Relaxed structures: Au4Ag5InSn2

In Au4Ag5InSn2, one Sn atom in 8 (site 1 of 2) was replaced by Zn or Ga. All runs used one cell of 48 atoms, in which the atoms and the lattice relaxed.

Au4Ag5InSn2 (P3m1), relaxed in HSE06:
{"group": "P3m1", "cell": {"a": 3.077, "c": 28.543}, "sites": [["Ag", "1a", 0, 0, 0.5036], ["Ag", "1c", "2/3", "1/3", 0.0866], ["Ag", "1c", "2/3", "1/3", 0.4231], ["Ag", "1c", "2/3", "1/3", 0.5841], ["Ag", "1c", "2/3", "1/3", 0.7516], ["Au", "1a", 0, 0, 0.1656], ["Au", "1a", 0, 0, 0.8313], ["Au", "1c", "2/3", "1/3", 0.2462], ["Au", "1c", "2/3", "1/3", 0.9119], ["In", "1a", 0, 0, 0.6682], ["Sn", "1a", 0, 0, 0.3316], ["Sn", "1a", 0, 0, 0.9962]]}

Zn substituting for Sn (site 1 of 2) in Au4Ag5InSn2 (P3m1), 1 in 8, relaxed in r2SCAN:
{"group": "P3m1", "cell": {"a": 6.117, "c": 28.199}, "sites": [["Ag", "1a", 0, 0, 0.0847], ["Ag", "1a", 0, 0, 0.4237], ["Ag", "1a", 0, 0, 0.5845], ["Ag", "1a", 0, 0, 0.7544], ["Ag", "1c", "2/3", "1/3", 0.5041], ["Ag", "3d", 0.0004, 0.5002, 0.5844], ["Ag", "3d", 0.0004, 0.5002, 0.4238], ["Ag", "3d", 0.1666, 0.3332, 0.504], ["Ag", "3d", 0.5002, 0.0004, 0.7533], ["Ag", "3d", 0.5064, 0.0128, 0.0813], ["Au", "1a", 0, 0, 0.243], ["Au", "1a", 0, 0, 0.9126], ["Au", "1c", "2/3", "1/3", 0.1628], ["Au", "1c", "2/3", "1/3", 0.8332], ["Au", "3d", 0.0003, 0.5001, 0.2441], ["Au", "3d", 0.1696, 0.3392, 0.1618], ["Au", "3d", 0.1698, 0.3396, 0.8339], ["Au", "3d", 0.5057, 0.0114, 0.9167], ["In", "1c", "2/3", "1/3", 0.669], ["In", "3d", 0.1665, 0.333, 0.6695], ["Sn", "1c", "2/3", "1/3", 0.331], ["Sn", "3d", 0.1666, 0.3331, 0.3305], ["Sn", "3d", 0.1669, 0.3338, 0.9969], ["Zn", "1c", "2/3", "1/3", 0.9963]]}

Zn substituting for Sn (site 1 of 2) in Au4Ag5InSn2 (P3m1), 1 in 8, relaxed in PBEsol:
{"group": "P3m1", "cell": {"a": 6.033, "c": 27.977}, "sites": [["Ag", "1a", 0, 0, 0.0845], ["Ag", "1a", 0, 0, 0.4234], ["Ag", "1a", 0, 0, 0.5844], ["Ag", "1a", 0, 0, 0.7533], ["Ag", "1c", "2/3", "1/3", 0.5039], ["Ag", "3d", 0, 0.5, 0.7524], ["Ag", "3d", 0.0003, 0.5001, 0.5843], ["Ag", "3d", 0.0003, 0.5002, 0.4235], ["Ag", "3d", 0.1666, 0.3332, 0.5039], ["Ag", "3d", 0.5054, 0.0108, 0.0816], ["Au", "1a", 0, 0, 0.2438], ["Au", "1a", 0, 0, 0.9128], ["Au", "1c", "2/3", "1/3", 0.1631], ["Au", "1c", "2/3", "1/3", 0.8325], ["Au", "3d", 0.0003, 0.5001, 0.2448], ["Au", "3d", 0.169, 0.338, 0.8332], ["Au", "3d", 0.169, 0.3381, 0.1623], ["Au", "3d", 0.5046, 0.0092, 0.916], ["In", "1c", "2/3", "1/3", 0.6685], ["In", "3d", 0.1665, 0.333, 0.6688], ["Sn", "1c", "2/3", "1/3", 0.3324], ["Sn", "3d", 0.1666, 0.3332, 0.332], ["Sn", "3d", 0.1667, 0.3334, 0.9976], ["Zn", "1c", "2/3", "1/3", 0.9965]]}

Zn substituting for Sn (site 1 of 2) in Au4Ag5InSn2 (P3m1), 1 in 8, relaxed in HSE06:
{"group": "P3m1", "cell": {"a": 6.127, "c": 28.403}, "sites": [["Ag", "1a", 0, 0, 0.0844], ["Ag", "1a", 0, 0, 0.4222], ["Ag", "1a", 0, 0, 0.5849], ["Ag", "1a", 0, 0, 0.7544], ["Ag", "1c", "2/3", "1/3", 0.5037], ["Ag", "3d", 0.0002, 0.5001, 0.5848], ["Ag", "3d", 0.0004, 0.5002, 0.4225], ["Ag", "3d", 0.1667, 0.3334, 0.5037], ["Ag", "3d", 0.5002, 0.0004, 0.7537], ["Ag", "3d", 0.505, 0.01, 0.0816], ["Au", "1a", 0, 0, 0.2433], ["Au", "1a", 0, 0, 0.9136], ["Au", "1c", "2/3", "1/3", 0.1628], ["Au", "1c", "2/3", "1/3", 0.8339], ["Au", "3d", 0.1688, 0.3375, 0.1623], ["Au", "3d", 0.1688, 0.3377, 0.8344], ["Au", "3d", 0.5001, 0.0001, 0.2441], ["Au", "3d", 0.5046, 0.0091, 0.9166], ["In", "1c", "2/3", "1/3", 0.6693], ["In", "3d", 0.1666, 0.3332, 0.6698], ["Sn", "1c", "2/3", "1/3", 0.3305], ["Sn", "3d", 0.1666, 0.3333, 0.33], ["Sn", "3d", 0.167, 0.334, 0.997], ["Zn", "1c", "2/3", "1/3", 0.9957]]}

Ga substituting for Sn (site 1 of 2) in Au4Ag5InSn2 (P3m1), 1 in 8, relaxed in r2SCAN:
{"group": "P3m1", "cell": {"a": 6.132, "c": 28.185}, "sites": [["Ag", "1a", 0, 0, 0.0851], ["Ag", "1a", 0, 0, 0.4239], ["Ag", "1a", 0, 0, 0.5843], ["Ag", "1a", 0, 0, 0.7536], ["Ag", "1c", "2/3", "1/3", 0.504], ["Ag", "3d", 0.0002, 0.5001, 0.5843], ["Ag", "3d", 0.0002, 0.5001, 0.424], ["Ag", "3d", 0.1666, 0.3333, 0.504], ["Ag", "3d", 0.5, 0, 0.7528], ["Ag", "3d", 0.5042, 0.0083, 0.0829], ["Au", "1a", 0, 0, 0.2439], ["Au", "1a", 0, 0, 0.9123], ["Au", "1c", "2/3", "1/3", 0.1634], ["Au", "1c", "2/3", "1/3", 0.8324], ["Au", "3d", 0, 0.5, 0.2448], ["Au", "3d", 0.1688, 0.3376, 0.1628], ["Au", "3d", 0.1691, 0.3383, 0.8331], ["Au", "3d", 0.5043, 0.0085, 0.9152], ["Ga", "1c", "2/3", "1/3", 0.9956], ["In", "1c", "2/3", "1/3", 0.6688], ["In", "3d", 0.1665, 0.333, 0.669], ["Sn", "1c", "2/3", "1/3", 0.3312], ["Sn", "3d", 0.1666, 0.3332, 0.331], ["Sn", "3d", 0.1668, 0.3337, 0.9967]]}

Ga substituting for Sn (site 1 of 2) in Au4Ag5InSn2 (P3m1), 1 in 8, relaxed in PBEsol:
{"group": "P3m1", "cell": {"a": 6.046, "c": 27.95}, "sites": [["Ag", "1a", 0, 0, 0.0848], ["Ag", "1a", 0, 0, 0.4235], ["Ag", "1a", 0, 0, 0.5841], ["Ag", "1a", 0, 0, 0.7526], ["Ag", "1c", "2/3", "1/3", 0.5038], ["Ag", "3d", 0.0001, 0.5001, 0.5841], ["Ag", "3d", 0.0002, 0.5001, 0.752], ["Ag", "3d", 0.0003, 0.5001, 0.4236], ["Ag", "3d", 0.1666, 0.3332, 0.5037], ["Ag", "3d", 0.5038, 0.0076, 0.0829], ["Au", "1a", 0, 0, 0.2445], ["Au", "1a", 0, 0, 0.9126], ["Au", "1c", "2/3", "1/3", 0.1637], ["Au", "1c", "2/3", "1/3", 0.8321], ["Au", "3d", 0.1684, 0.3367, 0.1631], ["Au", "3d", 0.1684, 0.3367, 0.8326], ["Au", "3d", 0.5, 0.0001, 0.2452], ["Au", "3d", 0.5035, 0.0069, 0.9148], ["Ga", "1c", "2/3", "1/3", 0.9964], ["In", "1c", "2/3", "1/3", 0.6683], ["In", "3d", 0.1666, 0.3331, 0.6684], ["Sn", "1c", "2/3", "1/3", 0.3329], ["Sn", "3d", 0.1666, 0.3332, 0.3323], ["Sn", "3d", 0.1668, 0.3336, 0.9975]]}

Ga substituting for Sn (site 1 of 2) in Au4Ag5InSn2 (P3m1), 1 in 8, relaxed in HSE06:
{"group": "P3m1", "cell": {"a": 6.144, "c": 28.355}, "sites": [["Ag", "1a", 0, 0, 0.0846], ["Ag", "1a", 0, 0, 0.4224], ["Ag", "1a", 0, 0, 0.5848], ["Ag", "1a", 0, 0, 0.754], ["Ag", "1c", "2/3", "1/3", 0.5036], ["Ag", "3d", 0, 0.5, 0.7533], ["Ag", "3d", 0.0002, 0.5001, 0.5847], ["Ag", "3d", 0.0003, 0.5001, 0.4225], ["Ag", "3d", 0.1666, 0.3332, 0.5036], ["Ag", "3d", 0.5036, 0.0072, 0.0827], ["Au", "1a", 0, 0, 0.2439], ["Au", "1a", 0, 0, 0.9133], ["Au", "1c", "2/3", "1/3", 0.1634], ["Au", "1c", "2/3", "1/3", 0.8334], ["Au", "3d", 0.1683, 0.3366, 0.163], ["Au", "3d", 0.1687, 0.3373, 0.834], ["Au", "3d", 0.5001, 0.0002, 0.2445], ["Au", "3d", 0.504, 0.008, 0.9156], ["Ga", "1c", "2/3", "1/3", 0.9958], ["In", "1c", "2/3", "1/3", 0.6692], ["In", "3d", 0.1666, 0.3331, 0.6695], ["Sn", "1c", "2/3", "1/3", 0.3307], ["Sn", "3d", 0.1666, 0.3332, 0.3301], ["Sn", "3d", 0.1669, 0.3339, 0.9968]]}
